Monoclinic C10H10F6BrN2P from first principles

C10H10F6BrN2P was built from C10H10F6IN2P (C2/m) by replacing I by Br.

Method
HSE06+D3: hybrid DFT (VASP), gave the structure
r2SCAN+D3(BJ): meta-GGA DFT (our DFT code), relaxed for itself

Computing times, on virtual CPUs of a shared AMD EPYC server
Method | k-points | One run
HSE06+D3 (VASP) | 3×3×2 | not given
r2SCAN+D3(BJ) (our DFT code) | 4×4×3 | 74 s on 1 CPU
MVS (VASP) | 4×4×3 | not given
r2SCAN+rVV10+SOC (our DFT code) | 4×4×3 | 96 s on 2 CPUs
DSH+SOC (our DFT code) | 2×2×2 | 3.8 min on 4 CPUs
One run is the wall time to compute the 30-atom cell from scratch, at fixed geometry with those k-points, plus any analysis of its bands, orbitals and charges, which differs between methods. One run of DSH+SOC (our DFT code) leaves out the run for its permittivity. Semilocal runs correct the energies, forces and stresses of HSE06+D3 (VASP) for a coarse k-mesh, and a single run's time leaves them out.

The formation energy's elemental references include the Br2 molecule, diamond-cubic C and orthorhombic P. HSE06+D3 (VASP): In tests on layered crystals, this functional mostly had a layer's own lattice within 1%, but put the layers 2 to 3% too far apart. The HSE06+D3 k-mesh is coarse, which can put its gap about 0.05 eV off.

Structure
The crystal is monoclinic, C2/m (No. 12), with a = 13.142 Å, b = 6.643 Å, c = 8.364 Å, β = 103.6°. Its sites are H 4i (0.2208, 0, 0.682), 4i (0.6031, 0, 0.378), 4i (0.4093, 0, 0.327), 4i (0.2455, 0, 0.107), 4i (0.0739, 0, 0.189); C 4i (0.2306, 0, 0.557), 4i (0.3280, 0, 0.522), 4i (0.3343, 0, 0.359), 4i (0.2431, 0, 0.235), 4i (0.1478, 0, 0.279); N 4i (0.1436, 0, 0.436); F 4i (0.6244, 0, 0.081), 8j (0.4835, 0.172, 0.128); P 2b (0, 1/2, 0); Br 2c (0, 0, 1/2).

Properties
Property | Method and value
Band gap (eV) | HSE06+D3 gives 5.40, r2SCAN+D3(BJ) gives 4.43
Formation energy (eV/atom) | r2SCAN+D3(BJ) gives −0.730
Volume per atom (Å³) | HSE06+D3 gives 11.82, r2SCAN+D3(BJ) gives 11.47

In HSE06+D3 the gap is direct; the valence edge is mainly Br p and C p; the conduction edge is mainly C p and N p. The hybrid DSH+SOC in our DFT code disagrees on the band gap, giving 7.59 eV.

Stability
At 0 K, rVV10 in our DFT code finds a vibration that is very soft or unstable.